Relaxed structures: NbMo3N4

In NbMo3N4, every Nb atom was replaced by Ti or Ta. Each began in the structure of NbMo3N4, and the atoms and the lattice relaxed within its symmetry.

NbMo3N4 (C2/m), unstable to distortion according to a learned potential, relaxed in PBEsol (VASP):
{"group": "C2/m", "cell": {"a": 12.37, "b": 2.859, "c": 4.925, "beta": 113.41}, "sites": [["Mo", "2a", 0, 0, 0], ["Mo", "4i", 0.2497, 0, 0.2532], ["N", "4i", 0.126, 0.5, 0.9613], ["N", "4i", 0.1266, 0, 0.4606], ["Nb", "2d", 0, 0.5, 0.5]]}
